Relaxed structures: Ti2NbN3

Biaxial strain was applied to Ti2NbN3 in the (010) plane. Positive strain is tensile. The atoms and the rest of the lattice relaxed, so that the only stress is the imposed one.

Ti2NbN3 (Immm), relaxed in optB88-vdW (SIESTA):
{"group": "Immm", "cell": {"a": 3.047, "b": 4.324, "c": 9.191}, "sites": [["N", "2d", 0, 0.5, 0], ["N", "4j", 0, 0.5, 0.3251], ["Nb", "2a", 0, 0, 0], ["Ti", "4i", 0, 0, 0.3351]]}

Ti2NbN3 (Immm), -1% biaxial strain in the (010) plane, relaxed in r2SCAN (VASP):
{"group": "Immm", "cell": {"a": 3.001, "b": 4.319, "c": 9.059}, "sites": [["N", "2d", 0, 0.5, 0], ["N", "4j", 0, 0.5, 0.3251], ["Nb", "2a", 0, 0, 0], ["Ti", "4i", 0, 0, 0.3352]]}

Ti2NbN3 (Immm), -1% biaxial strain in the (010) plane, relaxed in PBEsol (VASP):
{"group": "Immm", "cell": {"a": 2.981, "b": 4.285, "c": 8.98}, "sites": [["N", "2d", 0, 0.5, 0], ["N", "4j", 0, 0.5, 0.3256], ["Nb", "2a", 0, 0, 0], ["Ti", "4i", 0, 0, 0.3349]]}

Ti2NbN3 (Immm), -1% biaxial strain in the (010) plane, relaxed in optB88-vdW (SIESTA):
{"group": "Immm", "cell": {"a": 3.016, "b": 4.341, "c": 9.099}, "sites": [["N", "2d", 0, 0.5, 0], ["N", "4j", 0, 0.5, 0.325], ["Nb", "2a", 0, 0, 0], ["Ti", "4i", 0, 0, 0.3351]]}

Ti2NbN3 (Immm), -2% biaxial strain in the (010) plane, relaxed in r2SCAN (VASP):
{"group": "Immm", "cell": {"a": 2.971, "b": 4.336, "c": 8.968}, "sites": [["N", "2d", 0, 0.5, 0], ["N", "4j", 0, 0.5, 0.3249], ["Nb", "2a", 0, 0, 0], ["Ti", "4i", 0, 0, 0.3353]]}

Ti2NbN3 (Immm), -2% biaxial strain in the (010) plane, relaxed in PBEsol (VASP):
{"group": "Immm", "cell": {"a": 2.951, "b": 4.3, "c": 8.889}, "sites": [["N", "2d", 0, 0.5, 0], ["N", "4j", 0, 0.5, 0.3254], ["Nb", "2a", 0, 0, 0], ["Ti", "4i", 0, 0, 0.335]]}

Ti2NbN3 (Immm), -2% biaxial strain in the (010) plane, relaxed in optB88-vdW (SIESTA):
{"group": "Immm", "cell": {"a": 2.986, "b": 4.359, "c": 9.007}, "sites": [["N", "2d", 0, 0.5, 0], ["N", "4j", 0, 0.5, 0.3247], ["Nb", "2a", 0, 0, 0], ["Ti", "4i", 0, 0, 0.3352]]}

Ti2NbN3 (Immm), -3% biaxial strain in the (010) plane, relaxed in r2SCAN (VASP):
{"group": "Immm", "cell": {"a": 2.941, "b": 4.358, "c": 8.876}, "sites": [["N", "2d", 0, 0.5, 0], ["N", "4j", 0, 0.5, 0.3246], ["Nb", "2a", 0, 0, 0], ["Ti", "4i", 0, 0, 0.3354]]}

Ti2NbN3 (Immm), -3% biaxial strain in the (010) plane, relaxed in PBEsol (VASP):
{"group": "Immm", "cell": {"a": 2.921, "b": 4.319, "c": 8.798}, "sites": [["N", "2d", 0, 0.5, 0], ["N", "4j", 0, 0.5, 0.3251], ["Nb", "2a", 0, 0, 0], ["Ti", "4i", 0, 0, 0.3352]]}

Ti2NbN3 (Immm), -3% biaxial strain in the (010) plane, relaxed in optB88-vdW (SIESTA):
{"group": "Immm", "cell": {"a": 2.955, "b": 4.378, "c": 8.915}, "sites": [["N", "2d", 0, 0.5, 0], ["N", "4j", 0, 0.5, 0.3245], ["Nb", "2a", 0, 0, 0], ["Ti", "4i", 0, 0, 0.3353]]}

Ti2NbN3 (Immm), -3% biaxial strain in the (010) plane, other dimensions held, relaxed in r2SCAN (VASP):
{"group": "Immm", "cell": {"a": 2.941, "b": 4.302, "c": 8.876}, "sites": [["N", "2d", 0, 0.5, 0], ["N", "4j", 0, 0.5, 0.3246], ["Nb", "2a", 0, 0, 0], ["Ti", "4i", 0, 0, 0.3355]]}

Ti2NbN3 (Immm), -3% biaxial strain in the (010) plane, other dimensions held, relaxed in PBEsol (VASP):
{"group": "Immm", "cell": {"a": 2.921, "b": 4.27, "c": 8.798}, "sites": [["N", "2d", 0, 0.5, 0], ["N", "4j", 0, 0.5, 0.325], ["Nb", "2a", 0, 0, 0], ["Ti", "4i", 0, 0, 0.3352]]}

Ti2NbN3 (Immm), -3% biaxial strain in the (010) plane, other dimensions held, relaxed in optB88-vdW (SIESTA):
{"group": "Immm", "cell": {"a": 2.955, "b": 4.324, "c": 8.915}, "sites": [["N", "2d", 0, 0.5, 0], ["N", "4j", 0, 0.5, 0.3244], ["Nb", "2a", 0, 0, 0], ["Ti", "4i", 0, 0, 0.3354]]}
